Relaxed structures: HfZrCu2Si4

In HfZrCu2Si4, a fraction x of the Zr atoms was replaced by Ti. Every composition used one cell of 16 atoms with 2 of these sites, and the atoms and the lattice relaxed.

HfTiCu2Si4 (P4mm), relaxed in PBE (Quantum ESPRESSO):
{"group": "P4mm", "cell": {"a": 3.642, "c": 8.774}, "sites": [["Cu", "2c", 0, 0.5, 0.9925], ["Hf", "1b", 0.5, 0.5, 0.2713], ["Si", "1a", 0, 0, 0.1731], ["Si", "1b", 0.5, 0.5, 0.8084], ["Si", "2c", 0, 0.5, 0.5131], ["Ti", "1a", 0, 0, 0.7359]]}
